Computed properties of C3Cl3BrN2S3 (P21/m)

C3Cl3BrN2S3 was derived from C3H3BrN2O3 (P21) by replacing O by S, then replacing H by Cl.

Method
We optimised the atoms and lattice with plane-wave r2SCAN+D3(BJ) in our DFT code, keeping the symmetry. For comparison we relaxed it with the hybrid HSE06+D3(BJ) (our DFT code).

Computing times, on virtual CPUs of a shared AMD EPYC server
Method | k-points | One run
r2SCAN+D3(BJ) (our DFT code) | 2×3×3 | 66 s on 1 CPU
r2SCAN+D3(BJ) (VASP) | 2×3×3 | not given
TASK (VASP) | 2×3×3 | not given
r2SCAN+D3(BJ)+SOC (our DFT code) | 2×3×3 | 2.3 min on 4 CPUs
PBEsol0 (VASP) | 1×2×2 | not given
HSE06+D3(BJ) (our DFT code) | 2×2×2 | 58 s on 2 CPUs
One run is the wall time to compute the 24-atom cell from scratch, at fixed geometry with those k-points, plus any analysis of its bands, orbitals and charges, which differs between methods. Semilocal runs correct the energies, forces and stresses of HSE06+D3(BJ) (our DFT code) for a coarse k-mesh, and a single run's time leaves them out.

An atom moved by 1.3 Å as the cell relaxed, so its bonds may not be those that it was built with. The cell's proportions changed by 32% as it relaxed. The formation energy's elemental references include the Br2 molecule, diamond-cubic C and the S8 molecule. HSE06+D3(BJ) (our DFT code): In tests on layered crystals, this functional made a layer's own lattice about 1% too small, and put the layers about 3% too close. The HSE06+D3(BJ) k-mesh is coarse, which can put its gap about 0.05 eV off.

Structure
The crystal is monoclinic, P21/m (No. 11), with a = 7.001 Å, b = 7.175 Å, c = 10.564 Å, β = 104.6°. Its sites are Cl 2e (0.118, 3/4, 0.0500), 4f (0.746, 0.049, 0.1505); C 2e (0.327, 1/4, 0.4585), 2e (0.874, 1/4, 0.1176), 2e (0.141, 1/4, 0.3660); N 2e (0.012, 3/4, 0.5821), 2e (0.311, 1/4, 0.5828); S 2e (0.136, 1/4, 0.1999), 2e (0.064, 1/4, 0.5771), 2e (0.490, 1/4, 0.7213); Br 2e (0.568, 1/4, 0.4190).

Properties
Method | Band gap (eV) | Formation energy (eV/atom) | Volume per atom (Å³)
r2SCAN+D3(BJ) | 2.00 | 0.121 | 21.40
HSE06+D3(BJ) | 2.69 | 0.144 | 21.32

In r2SCAN+D3(BJ) the gap is direct; the valence edge is mainly S p; the conduction edge is mainly N p and S p. The machine-learned potential SevenNet-l3i5+D3(BJ) has no result, as it relaxes the crystal to another structure.

Stability
At 0 K, rVV10 in our DFT code finds no imaginary vibration at the zone centre. In r2SCAN+D3(BJ) it is unstable against its elements.